Relaxed structures: Ni2GeSi

Films of Ni2GeSi with (010) faces were cut to different thicknesses. Each has the bulk's composition, and bare surfaces. Indices refer to the conventional cell of the ordered crystal (P21/m). The in-plane lattice was held at the bulk's, and all atoms relaxed.

The (010) surface of Ni2GeSi (P21/m), 3.4 Å film, relaxed in PBE:
8
Lattice="5.7656 0 0 -0.0032 5.2886 0 0 0 14.7039" pbc="T T F"
Ge 5.21 1.323 5.887
Ni 1.142 0.049 6.911
Ni 1.143 2.593 6.915
Si 2.92 1.319 7.229
Si 2.842 3.969 7.475
Ni 4.619 2.696 7.789
Ni 4.621 5.239 7.793
Ge 0.553 3.965 8.817

The (010) surface of Ni2GeSi (P21/m), 5.1 Å film, relaxed in PBE:
12
Lattice="5.7656 0 0 -0.0032 5.2886 0 0 0 16.4077" pbc="T T F"
Ge 5.348 1.68 6.485
Ni 1.835 2.56 6.651
Si 3.226 4.336 6.696
Ni 1.16 5.247 6.692
Ni 4.641 0.049 8.204
Si 2.454 1.006 8.204
Ni 3.967 2.678 8.204
Ge 0.448 3.612 8.204
Si 3.226 4.336 9.711
Ni 1.16 5.247 9.716
Ni 1.835 2.56 9.757
Ge 5.348 1.68 9.923

The (010) surface of Ni2GeSi (P21/m), 6.8 Å film, relaxed in PBE:
16
Lattice="5.7656 0 0 -0.0032 5.2886 0 0 0 18.1116" pbc="T T F"
Ge 5.293 1.719 6.405
Ni 1.794 2.552 6.67
Si 3.185 4.342 6.678
Ni 1.128 5.278 6.694
Ni 4.594 0.047 8.157
Si 2.412 0.998 8.245
Ni 3.933 2.691 8.179
Ge 0.454 3.641 8.22
Ge 5.309 1.647 9.892
Ni 1.829 2.598 9.932
Si 3.35 4.291 9.866
Ni 1.169 5.242 9.955
Ni 4.635 0.01 11.417
Si 2.577 0.947 11.433
Ni 3.969 2.736 11.441
Ge 0.469 3.57 11.707
